Orthorhombic Be2STe from first principles

This crystal was modelled from Cd2STe (Pmc21; itself made from CdS by substitution) by replacing Cd by Mg, then replacing Mg by Be.

How was it computed?
PBEsol: plane-wave DFT (GPAW), gave the structure
HSE06: hybrid DFT (VASP), at the PBEsol geometry
MACE-MPA-0: machine-learned potential, relaxed for itself

Computing times, on virtual CPUs of a shared Intel Xeon server
Method | k-points | One run
PBEsol (GPAW) | 8×5×5 | 98 s on 2 CPUs
r2SCAN (VASP) | 8×5×5 | not given
r2SCAN-L (VASP) | 8×5×5 | not given
HSE06 (VASP) | 5×3×3 | not given
r2SCAN50 (VASP) | 4×3×3 | not given
MACE-MPA-0 | n/a | under 1 s on 1 CPU
One run is the wall time to compute the 8-atom cell from scratch, at fixed geometry with those k-points, plus any analysis of its bands, orbitals and charges, which differs between methods. Semilocal runs correct the energies, forces and stresses of r2SCAN50 (VASP) for a coarse k-mesh, and a single run's time leaves them out.

Spin-orbit coupling is left out of the properties listed below, though the crystal holds Te. The formation energy's elemental references include the S8 molecule.

Where are the atoms?
The crystal is orthorhombic (Pmc21). Its primitive cell in JSON:
{"lattice_angstrom": [[3.6979, 0.0, 0.0], [0.0, 6.3845, 0.0], [0.0, 0.0, 6.0788]], "species": ["S", "S", "Be", "Be", "Be", "Be", "Te", "Te"], "fractional": [[0.0, 0.3421, 0.6244], [0.0, 0.6579, 0.1244], [0.5, 0.1968, 0.5221], [0.0, 0.3601, 0.9744], [0.0, 0.6399, 0.4744], [0.5, 0.8032, 0.0221], [0.5, 0.1711, 0.1251], [0.5, 0.8289, 0.6251]]}

What is known of its stability?
At 0 K, PBEsol in the program VASP finds no imaginary vibration at the zone centre.

What does the calculation predict?
Property | PBEsol | HSE06 | MACE-MPA-0
Band gap (eV) | 2.08 | 2.95 | n/a
Formation energy (eV/atom) | −0.661 | n/a | −0.611
Volume per atom (Å³) | 17.94 | n/a | 18.99
Bulk modulus (GPa) | n/a | n/a | 74

In PBEsol the gap is direct; the valence edge is mainly Te p. r2SCAN50 typically makes a semiconductor's gap 2.2 eV too wide. The hybrid r2SCAN50 in the program VASP disagrees on the band gap, giving 5.25 eV.